Relaxed structures from a DFT study of interstitial As in Al2O3 (R-3c)

They can include metastable forms, forms that only their symmetry keeps from distorting, and reference structures, such as a clean host or a free molecule. Many lattices were held, and may come from another functional.

A supercell with the defect (32 Al, 1 As and 48 O atoms, charge +3), relaxed in r2SCAN:
81
Lattice="-4.7539 -8.2341 0 -9.5079 0 0 -4.7539 -2.7447 -8.6536" pbc="T T T"
Al -14.234 -8.161 -8.413
Al -9.508 -8.234 -8.399
Al -7.083 -4.177 -8.413
Al -11.962 -4.128 -8.413
Al -9.508 -2.744 -8.286
O -13.28 -9.528 -7.689
O -8.744 -4.321 -7.689
O -11.256 -2.618 -7.688
O -8.609 -9.604 -7.572
O -15.894 -8.331 -7.614
O -11.144 -8.327 -7.572
O -8.772 -6.769 -7.572
O -10.985 -5.481 -7.614
O -6.401 -2.654 -7.614
O -13.529 -6.735 -7.536
O -6.202 -5.501 -7.536
O -13.548 -4.23 -7.536
Al -7.12 -6.872 -6.718
Al -11.882 -6.847 -6.718
Al -4.768 -2.75 -6.718
Al -16.704 -9.585 -6.285
Al -11.833 -9.561 -6.285
Al -9.495 -5.557 -6.285
Al -14.262 -5.489 -6.117
As -9.507 -2.745 -5.94
O -10.217 -9.727 -5.433
O -12.637 -8.138 -5.413
O -7.861 -8.103 -5.434
O -15.186 -6.876 -5.372
O -10.446 -6.874 -5.434
O -12.6 -5.598 -5.372
O -7.86 -5.575 -5.412
O -5.493 -3.997 -5.372
O -12.782 -2.758 -5.412
O -15.159 -9.62 -5.266
O -10.238 -4.203 -5.267
O -7.881 -2.648 -5.265
Al -9.508 -8.234 -4.679
Al -14.255 -8.234 -4.505
Al -11.889 -4.111 -4.504
Al -7.134 -4.124 -4.505
Al -7.116 -6.863 -4.093
Al -11.892 -6.848 -4.093
Al -4.763 -2.758 -4.093
O -10.96 -8.23 -3.288
O -8.779 -6.978 -3.287
O -4.032 -1.258 -3.288
O -6.247 -8.215 -3.161
O -13.536 -6.972 -3.238
O -11.156 -5.418 -3.161
O -6.402 -5.375 -3.238
O -8.563 -4.124 -3.181
O -3.832 -4.119 -3.238
O -11.175 -2.873 -3.18
O -6.367 -2.833 -3.16
O -8.786 -1.235 -3.18
Al -9.508 -2.744 -2.57
Al -9.469 -5.538 -2.437
Al -4.754 -5.489 -2.415
Al -2.44 -1.382 -2.436
Al -7.108 -1.313 -2.437
Al -9.508 -8.234 -2.146
Al -14.261 -8.177 -1.911
Al -11.935 -4.145 -1.911
Al -7.082 -4.146 -1.911
O -12.619 -8.357 -1.104
O -5.476 -6.739 -1.075
O -12.82 -5.49 -1.075
O -8.058 -5.479 -1.104
O -5.475 -4.241 -1.075
O -10.188 -4.133 -1.142
O -7.97 -2.641 -1.144
O -3.094 -2.635 -1.104
O -10.368 -1.464 -1.143
O -7.972 -8.335 -1.014
O -10.19 -6.857 -1.013
O -5.608 -1.28 -1.013
Al -11.953 -6.851 -0.259
Al -7.088 -6.808 -0.259
Al -4.73 -2.809 -0.259
Al -9.509 -2.744 -0.02

A supercell with the defect (64 Al, 1 As and 96 O atoms, charge +3), relaxed in r2SCAN:
161
Lattice="9.5079 -5.4894 -4.3268 0 10.9788 -4.3268 9.5079 5.4894 4.3268" pbc="T T T"
O 10.234 4.008 -7.566
O 7.861 5.616 -7.576
Al 9.521 5.492 -6.723
Al 7.203 6.909 -6.279
Al 11.889 6.852 -6.251
Al 9.501 2.757 -6.238
O 11.149 0.127 -5.381
O 8.584 1.38 -5.408
O 11.181 2.621 -5.399
O 6.4 2.66 -5.416
O 8.783 4.23 -5.391
O 13.538 4.231 -5.39
O 10.974 5.486 -5.405
O 13.537 6.748 -5.419
O 8.81 6.757 -5.412
O 6.381 8.329 -5.416
O 11.185 8.353 -5.414
O 3.83 9.607 -5.391
O 8.578 9.596 -5.413
O 6.377 5.579 -5.268
O 3.864 6.849 -5.268
O 13.44 9.694 -5.308
Al 9.483 0.001 -4.569
Al 11.888 4.121 -4.563
Al 9.501 8.229 -4.566
Al 14.317 8.16 -4.589
Al 7.151 4.104 -4.504
Al 4.755 8.256 -4.504
Al 9.523 -2.736 -4.088
Al 7.128 1.366 -4.094
Al 11.829 1.369 -4.076
Al 9.522 5.481 -4.078
Al 14.263 5.471 -4.088
Al 11.819 9.545 -4.086
Al 2.377 9.621 -4.078
Al 7.138 9.605 -4.094
Al 16.724 9.578 -4.086
Al 14.262 10.978 -3.933
O 15.056 9.397 -3.357
O 12.496 11.081 -3.357
O 7.882 -2.83 -3.25
O 10.22 -1.257 -3.26
O 12.804 -0.002 -3.251
O 5.482 1.25 -3.251
O 15.196 4.128 -3.26
O 15.002 6.94 -3.25
O 8.061 8.238 -3.251
O 10.443 -4.105 -3.239
O 5.481 -1.239 -3.247
O 8.042 0.001 -3.249
O 10.218 1.258 -3.243
O 3.074 2.838 -3.197
O 7.86 2.84 -3.233
O 12.644 2.803 -3.245
O 5.69 4.076 -3.184
O 10.444 4.098 -3.245
O 3.063 5.385 -3.184
O 7.89 5.358 -3.197
O 12.618 5.358 -3.239
O 5.51 7.005 -3.184
O 10.24 6.972 -3.239
O 12.819 8.224 -3.25
O 17.581 8.223 -3.246
O 3.299 8.269 -3.197
O 5.495 9.502 -3.233
O 10.217 9.482 -3.246
O 3.113 11.112 -3.245
O 7.863 11.079 -3.249
O 5.686 12.336 -3.243
Al 4.754 5.489 -2.616
Al 7.123 -1.357 -2.404
Al 11.826 -1.368 -2.424
Al 4.742 2.673 -2.418
Al 9.514 2.733 -2.405
Al 14.296 2.792 -2.424
Al 11.882 6.848 -2.397
Al 2.322 6.907 -2.418
Al 7.198 6.886 -2.418
Al 16.657 6.86 -2.404
Al 4.76 10.988 -2.405
Al 9.498 10.963 -2.404
Al 14.262 -0.001 -2.06
Al 14.268 8.147 -1.952
Al 11.807 12.389 -1.952
Al 4.746 -0.014 -1.911
Al 9.476 -0.004 -1.934
Al 2.305 4.116 -1.902
Al 7.167 4.054 -1.902
Al 11.875 4.118 -1.925
Al 16.652 4.145 -1.934
Al 9.524 8.233 -1.911
Al 4.79 8.296 -1.902
Al 7.15 12.324 -1.934
As 14.262 10.978 -1.613
O 4.057 4.128 -1.184
O 6.281 5.565 -1.184
O 3.924 6.773 -1.184
O 1.646 -0.102 -1.078
O 6.397 -0.119 -1.081
O 11.136 -0.132 -1.132
O 4.024 1.509 -1.072
O 8.779 1.481 -1.087
O 1.451 2.746 -1.064
O 6.2 2.728 -1.055
O 10.961 2.742 -1.092
O 15.712 2.772 -1.132
O 8.781 3.999 -1.063
O 13.527 3.976 -1.087
O 18.288 4.007 -1.087
O 11.15 5.592 -1.078
O 15.908 5.613 -1.087
O 8.566 6.846 -1.073
O 13.333 6.832 -1.085
O 6.422 8.121 -1.055
O 11.157 8.118 -1.065
O 8.789 9.715 -1.081
O 6.212 10.977 -1.087
O 10.989 10.967 -1.089
O 8.793 12.235 -1.087
O 6.431 13.825 -1.132
O 11.136 13.856 -1.085
O 15.786 -0.071 -0.982
O 13.561 1.354 -0.981
O 13.529 9.527 -0.942
Al 11.794 1.361 -0.263
Al 16.675 1.456 -0.263
Al 7.142 1.349 -0.242
Al 2.372 1.372 -0.236
Al 9.511 5.484 -0.236
Al 14.262 5.498 -0.239
Al 7.145 9.626 -0.242
Al 11.865 9.595 -0.177
Al 9.516 13.718 -0.239
Al 4.754 5.489 -0.128
Al 9.492 2.752 0.239
Al 14.243 2.832 0.241
Al 11.872 6.852 0.249
Al 9.505 10.984 0.233
Al 4.785 2.697 0.251
Al 7.157 6.911 0.251
O 15.234 1.477 0.969
O 10.395 1.378 1.077
O 7.863 2.616 1.067
O 12.599 2.626 1.077
O 3.135 2.686 1.082
O 5.484 4.226 1.076
O 10.218 4.233 1.088
O 7.991 5.488 1.082
O 12.804 5.485 1.088
O 10.213 6.745 1.082
O 5.482 6.752 1.076
O 7.867 8.361 1.084
O 10.416 9.613 1.094
O 7.867 10.875 1.078
O 10.228 12.467 1.076
Al 7.156 4.062 1.903
Al 11.876 4.126 1.93
Al 9.496 8.233 1.922
Al 9.514 5.496 2.402
O 8.566 4.136 3.24
O 8.78 6.976 3.234

A supercell with the defect (32 Al, 1 As and 48 O atoms, charge +3), relaxed in HSE06:
81
Lattice="-4.7509 -8.2288 0 -9.5018 0 0 -4.7509 -2.7429 -8.6486" pbc="T T T"
Al -14.224 -8.158 -8.408
Al -9.501 -8.23 -8.393
Al -7.078 -4.176 -8.408
Al -11.953 -4.127 -8.407
Al -9.501 -2.744 -8.284
O -13.27 -9.524 -7.686
O -8.738 -4.319 -7.686
O -11.248 -2.617 -7.685
O -8.602 -9.599 -7.568
O -15.882 -8.328 -7.61
O -11.136 -8.324 -7.567
O -8.766 -6.766 -7.568
O -10.977 -5.479 -7.61
O -6.396 -2.654 -7.61
O -13.52 -6.733 -7.531
O -6.196 -5.498 -7.531
O -13.538 -4.229 -7.531
Al -7.114 -6.869 -6.716
Al -11.874 -6.844 -6.716
Al -4.765 -2.749 -6.716
Al -16.693 -9.58 -6.281
Al -11.824 -9.557 -6.281
Al -9.488 -5.556 -6.282
Al -14.252 -5.487 -6.11
As -9.5 -2.745 -5.94
O -10.21 -9.723 -5.431
O -12.629 -8.135 -5.41
O -7.855 -8.099 -5.432
O -15.176 -6.873 -5.369
O -10.439 -6.871 -5.431
O -12.59 -5.596 -5.369
O -7.854 -5.573 -5.41
O -5.489 -3.995 -5.369
O -12.773 -2.758 -5.409
O -15.144 -9.622 -5.265
O -10.227 -4.195 -5.267
O -7.882 -2.649 -5.265
Al -9.501 -8.231 -4.68
Al -14.246 -8.231 -4.503
Al -11.88 -4.111 -4.503
Al -7.129 -4.122 -4.503
Al -7.11 -6.859 -4.09
Al -11.884 -6.845 -4.09
Al -4.759 -2.758 -4.09
O -10.952 -8.226 -3.287
O -8.772 -6.975 -3.287
O -4.029 -1.259 -3.288
O -6.242 -8.212 -3.16
O -13.527 -6.97 -3.236
O -11.147 -5.416 -3.16
O -6.397 -5.372 -3.237
O -8.557 -4.122 -3.178
O -3.828 -4.118 -3.237
O -11.167 -2.873 -3.177
O -6.363 -2.832 -3.159
O -8.78 -1.236 -3.177
Al -9.501 -2.744 -2.569
Al -9.461 -5.536 -2.437
Al -4.75 -5.488 -2.415
Al -2.437 -1.383 -2.437
Al -7.103 -1.314 -2.437
Al -9.501 -8.23 -2.147
Al -14.251 -8.174 -1.909
Al -11.926 -4.143 -1.908
Al -7.077 -4.145 -1.909
O -12.61 -8.354 -1.104
O -5.472 -6.737 -1.075
O -12.811 -5.489 -1.075
O -8.052 -5.477 -1.104
O -5.47 -4.24 -1.075
O -10.18 -4.132 -1.142
O -7.964 -2.641 -1.144
O -3.09 -2.634 -1.105
O -10.361 -1.465 -1.143
O -7.966 -8.332 -1.014
O -10.182 -6.854 -1.014
O -5.604 -1.28 -1.014
Al -11.944 -6.849 -0.261
Al -7.084 -6.805 -0.261
Al -4.725 -2.808 -0.261
Al -9.501 -2.744 -0.019

A supercell with the defect (32 Al, 1 As and 48 O atoms, charge +3), relaxed in PBEsol:
81
Lattice="-4.7727 -8.2666 0 -9.5455 0 0 -4.7727 -2.7555 -8.6721" pbc="T T T"
Al -9.545 -8.268 -8.413
Al -14.29 -8.196 -8.427
Al -7.111 -4.194 -8.427
Al -12.007 -4.146 -8.426
Al -9.545 -2.757 -8.329
O -13.336 -9.575 -7.696
O -8.782 -4.331 -7.695
O -11.29 -2.63 -7.695
O -8.638 -9.645 -7.589
O -15.957 -8.367 -7.634
O -11.19 -8.364 -7.588
O -13.584 -6.762 -7.551
O -8.806 -6.793 -7.589
O -11.025 -5.506 -7.635
O -6.224 -5.523 -7.551
O -13.601 -4.25 -7.551
O -6.426 -2.663 -7.634
Al -11.929 -6.876 -6.736
Al -7.147 -6.9 -6.736
Al -4.786 -2.763 -6.736
Al -16.768 -9.625 -6.293
Al -11.881 -9.602 -6.293
Al -9.532 -5.579 -6.293
Al -14.318 -5.513 -6.127
As -9.543 -2.758 -5.96
O -10.254 -9.771 -5.448
O -12.686 -8.169 -5.426
O -7.89 -8.134 -5.448
O -15.247 -6.905 -5.385
O -10.49 -6.903 -5.448
O -12.647 -5.623 -5.385
O -7.887 -5.601 -5.426
O -5.514 -4.012 -5.386
O -12.835 -2.773 -5.425
O -15.228 -9.655 -5.267
O -10.276 -4.233 -5.268
O -7.901 -2.653 -5.265
Al -9.545 -8.269 -4.7
Al -14.311 -8.267 -4.519
Al -11.936 -4.13 -4.518
Al -7.16 -4.142 -4.519
Al -11.939 -6.877 -4.1
Al -7.143 -6.89 -4.1
Al -4.78 -2.771 -4.1
O -11.002 -8.266 -3.301
O -8.815 -7.006 -3.301
O -4.045 -1.263 -3.302
O -6.27 -8.244 -3.163
O -13.589 -7.002 -3.244
O -11.204 -5.442 -3.163
O -6.428 -5.396 -3.245
O -8.592 -4.144 -3.192
O -3.845 -4.136 -3.245
O -11.223 -2.887 -3.191
O -6.387 -2.849 -3.161
O -8.82 -1.236 -3.191
Al -9.544 -2.756 -2.592
Al -9.507 -5.56 -2.446
Al -4.772 -5.513 -2.423
Al -2.446 -1.388 -2.445
Al -7.135 -1.323 -2.446
Al -9.545 -8.268 -2.161
Al -14.315 -8.211 -1.911
Al -11.982 -4.161 -1.91
Al -7.11 -4.165 -1.911
O -12.663 -8.394 -1.103
O -5.494 -6.765 -1.076
O -12.873 -5.512 -1.076
O -8.093 -5.504 -1.104
O -5.494 -4.264 -1.076
O -10.227 -4.153 -1.147
O -7.999 -2.652 -1.149
O -3.105 -2.641 -1.104
O -10.411 -1.47 -1.147
O -8.004 -8.369 -1.018
O -10.229 -6.888 -1.017
O -5.628 -1.285 -1.017
Al -11.999 -6.878 -0.262
Al -7.114 -6.838 -0.262
Al -4.75 -2.822 -0.262
Al -9.545 -2.757 -0.026
